Relaxed structures: Sc2In2AlN5

A uniaxial stress strained Sc2In2AlN5 along [0001]. Positive strain is tensile. The atoms and the rest of the lattice relaxed, so that the only stress is the imposed one.

Sc2In2AlN5 (R3m), relaxed in PBEsol (VASP):
{"group": "R3m", "cell": {"a": 3.163, "c": 38.675}, "sites": [["Al", "3a", 0, 0, 0.6019], ["In", "3a", 0, 0, 0.2034], ["In", "3a", 0, 0, 0.799], ["N", "3a", 0, 0, 0.0968], ["N", "3a", 0, 0, 0.2976], ["N", "3a", 0, 0, 0.5014], ["N", "3a", 0, 0, 0.6977], ["N", "3a", 0, 0, 0.9071], ["Sc", "3a", 0, 0, 0.3977], ["Sc", "3a", 0, 0, 0.9974]]}

Sc2In2AlN5 (R3m), -0.75% uniaxial strain along [0001], relaxed in PBEsol (VASP):
{"group": "R3m", "cell": {"a": 3.168, "c": 38.385}, "sites": [["Al", "3a", 0, 0, 0.3981], ["In", "3a", 0, 0, 0.201], ["In", "3a", 0, 0, 0.7966], ["N", "3a", 0, 0, 0.0929], ["N", "3a", 0, 0, 0.3023], ["N", "3a", 0, 0, 0.4986], ["N", "3a", 0, 0, 0.7024], ["N", "3a", 0, 0, 0.9032], ["Sc", "3a", 0, 0, 0.0026], ["Sc", "3a", 0, 0, 0.6023]]}

Sc2In2AlN5 (R3m), -1.5% uniaxial strain along [0001], relaxed in PBEsol (VASP):
{"group": "R3m", "cell": {"a": 3.173, "c": 38.095}, "sites": [["Al", "3a", 0, 0, 0.6019], ["In", "3a", 0, 0, 0.2034], ["In", "3a", 0, 0, 0.799], ["N", "3a", 0, 0, 0.0969], ["N", "3a", 0, 0, 0.2976], ["N", "3a", 0, 0, 0.5014], ["N", "3a", 0, 0, 0.6977], ["N", "3a", 0, 0, 0.9071], ["Sc", "3a", 0, 0, 0.3978], ["Sc", "3a", 0, 0, 0.9973]]}

Sc2In2AlN5 (R3m), -2.25% uniaxial strain along [0001], relaxed in PBEsol (VASP):
{"group": "R3m", "cell": {"a": 3.178, "c": 37.805}, "sites": [["Al", "3a", 0, 0, 0.3981], ["In", "3a", 0, 0, 0.201], ["In", "3a", 0, 0, 0.7966], ["N", "3a", 0, 0, 0.0929], ["N", "3a", 0, 0, 0.3023], ["N", "3a", 0, 0, 0.4986], ["N", "3a", 0, 0, 0.7024], ["N", "3a", 0, 0, 0.9031], ["Sc", "3a", 0, 0, 0.0027], ["Sc", "3a", 0, 0, 0.6022]]}

Sc2In2AlN5 (R3m), -2.25% uniaxial strain along [0001], other dimensions held, relaxed in PBEsol (VASP):
{"group": "R3m", "cell": {"a": 3.163, "c": 37.805}, "sites": [["Al", "3a", 0, 0, 0.6019], ["In", "3a", 0, 0, 0.2034], ["In", "3a", 0, 0, 0.799], ["N", "3a", 0, 0, 0.0969], ["N", "3a", 0, 0, 0.2976], ["N", "3a", 0, 0, 0.5014], ["N", "3a", 0, 0, 0.6977], ["N", "3a", 0, 0, 0.9071], ["Sc", "3a", 0, 0, 0.3977], ["Sc", "3a", 0, 0, 0.9973]]}
